Relaxed structures: Li2CoTiO4

Films of Li2CoTiO4 with (010) faces were cut to different thicknesses. Each has the bulk's composition, and bare surfaces. Indices refer to the conventional cell of the ordered crystal (C2/m). On the hexagonal axes of the simpler crystal in which Ti and Co aren't told apart, (010) is of the type {11-20}. The in-plane lattice was held at the bulk's, and all atoms relaxed.

The (010) surface of Li2CoTiO4 (C2/m), 5.9 Å film, spin-polarized, relaxed in PBE:
32
Lattice="5.1185 0.0001 0 -1.7323 9.7453 0 0 0 17.4132" pbc="T T F"
O 1.561 1.089 6.421
O 1.825 8.657 6.421
O 0.201 3.865 6.501
O 3.186 5.88 6.501
Co 0 0 6.707
Li 3.81 2.688 6.685
Li -0.424 7.057 6.685
Ti 1.693 4.873 6.954
Ti 2.559 0 7.472
O 4.084 1.218 7.891
Li 0.922 2.42 7.913
Li 2.465 7.325 7.913
O -0.698 8.527 7.891
Co -0.866 4.873 8.034
O 2.53 3.691 8.081
O 0.857 6.054 8.081
O 1.723 1.182 9.332
O 1.663 8.564 9.332
Co 0 0 9.379
Li 3.331 2.452 9.501
O 0.168 3.655 9.522
O 3.218 6.091 9.522
Li 0.056 7.293 9.501
Ti 1.693 4.873 9.941
Ti 2.559 0 10.459
Li 0.442 2.184 10.728
Co -0.866 4.873 10.707
Li 2.944 7.561 10.728
O 4.052 1.008 10.912
O -0.665 8.738 10.912
O 2.691 3.784 10.992
O 0.695 5.961 10.992

The (010) surface of Li2CoTiO4 (C2/m), 7.4 Å film, spin-polarized, relaxed in PBE:
40
Lattice="5.1185 0.0001 0 -1.7323 9.7453 0 0 0 18.8843" pbc="T T F"
O 0.198 3.899 6.263
O 3.189 5.846 6.263
O 1.616 1.086 6.639
O 1.771 8.659 6.639
Li 3.22 2.321 6.653
Ti 1.693 4.873 6.68
Li 0.166 7.425 6.653
Co 0 0 6.757
Co -0.866 4.873 7.74
Ti 2.559 0 7.864
O 4.13 1.272 7.95
Li 0.748 2.373 7.927
Li 2.639 7.372 7.927
O -0.744 8.473 7.95
O 2.434 3.711 7.955
O 0.952 6.034 7.955
Co 0 0 9.442
O 1.73 1.07 9.442
Li 3.467 2.42 9.442
O 0.073 3.827 9.442
Ti 1.693 4.873 9.442
O 3.313 5.918 9.442
Li -0.081 7.325 9.442
O 1.656 8.675 9.442
O 4.13 1.272 10.934
O 2.434 3.711 10.929
O 0.952 6.034 10.929
O -0.744 8.473 10.934
Ti 2.559 0 11.021
Li 0.748 2.373 10.957
Li 2.639 7.372 10.957
Co -0.866 4.873 11.144
Co 0 0 12.128
O 1.616 1.086 12.245
Li 3.22 2.321 12.231
Ti 1.693 4.873 12.204
Li 0.166 7.425 12.231
O 1.771 8.659 12.245
O 0.198 3.899 12.621
O 3.189 5.846 12.621
